La3PdPtGe2 (C2/c)

This crystal was modelled from La3Ni2Ge2 (Immm) by replacing Ni by Pd, then replacing 50% of the Pd by Pt in an ordered pattern.

The geometry is from r2SCAN (our DFT code, 500 eV cutoff) under symmetry constraints. Values from the hybrid HSE06 (our DFT code), PBEsol (our DFT code) and the machine-learned potential PET-MAD-S 1.6 follow a separate relaxation.

Computing times, on virtual CPUs of a shared AMD EPYC server
Method | k-points | One run
r2SCAN (our DFT code) | 5×5×5 | 2.2 min on 2 CPUs
r2SCAN (VASP) | 5×5×5 | not given
PBEsol (our DFT code) | 5×5×5 | 1.7 min on 1 CPU
r2SCAN+D3(BJ)+SOC (our DFT code) | 5×5×5 | 4.4 min on 6 CPUs
OFR2 (VASP) | 5×5×5 | not given
HSE06 (our DFT code) | 5×5×5 | 77 s on 12 CPUs
PET-MAD-S 1.6 | n/a | under 1 s on 1 CPU
One run is the wall time to compute the 14-atom cell from scratch, at fixed geometry with those k-points, plus any analysis of its bands, orbitals and charges, which differs between methods.

HSE06 tends to make a metal's bands too wide and its moments too large, so a GGA is often nearer to measurement. The density of states is a broadened average over interpolated bands, and can be 20% or more from the value at the Fermi level itself.

Property | r2SCAN | HSE06 | PBEsol | PET-MAD-S 1.6
Formation energy (eV/atom) | −1.009 | −1.045 | −0.902 | −1.040
Volume per atom (Å³) | 25.48 | 25.47 | 24.48 | 25.34
Bulk modulus (GPa) | n/a | n/a | n/a | 59
Density of states within 0.4 eV of E_F (states/eV per atom) | 0.73 | 0.58 | 0.87 | n/a

It has no band gap in r2SCAN. It has none in HSE06 either.

At 0 K, PET-MAD-S 1.6 finds no imaginary vibration at the zone centre.

The crystal is monoclinic (C2/c). Its primitive cell in POSCAR format:
La3PdPtGe2
1.0
4.4284 4.3354 0
4.4293 -4.3364 0
-2.2142 -2.1677 -9.2867
Pt Pd Ge La
2 2 4 6
Direct
0.0723 0.5 0.1446
0.4277 0 0.8554
0.5702 0 0.1404
0.9298 0.5 0.8596
0.3937 0.7507 0.2856
0.8918 0.2493 0.2856
0.1063 0.7493 0.7144
0.6082 0.2507 0.7144
0.9998 0 0.9996
0.5002 0.5 0.0004
0.5695 0.7492 0.6396
0.0701 0.2508 0.6396
0.9305 0.7508 0.3604
0.4299 0.2492 0.3604